Relaxed structures: La2MnFeO6

In La2MnFeO6, every La atom was replaced by Y or Bi. Each began in the structure of La2MnFeO6, and the atoms and the lattice relaxed within its symmetry.

La2MnFeO6 (P4/mmm), spin-polarized, unstable to distortion according to a learned potential, relaxed in PBE (VASP):
{"group": "P4/mmm", "cell": {"a": 3.871, "c": 7.803}, "sites": [["Fe", "1d", 0.5, 0.5, 0.5], ["La", "2g", 0, 0, 0.2537], ["Mn", "1c", 0.5, 0.5, 0], ["O", "2e", 0, 0.5, 0.5], ["O", "2f", 0, 0.5, 0], ["O", "2h", 0.5, 0.5, 0.2469]]}

Y2MnFeO6 (P4/mmm), held on the lattice of La2MnFeO6, spin-polarized, relaxed in PBE (VASP):
{"group": "P4/mmm", "cell": {"a": 3.871, "c": 7.802}, "sites": [["Fe", "1d", 0.5, 0.5, 0.5], ["Mn", "1c", 0.5, 0.5, 0], ["O", "2e", 0, 0.5, 0.5], ["O", "2f", 0, 0.5, 0], ["O", "2h", 0.5, 0.5, 0.2474], ["Y", "2g", 0, 0, 0.2554]]}
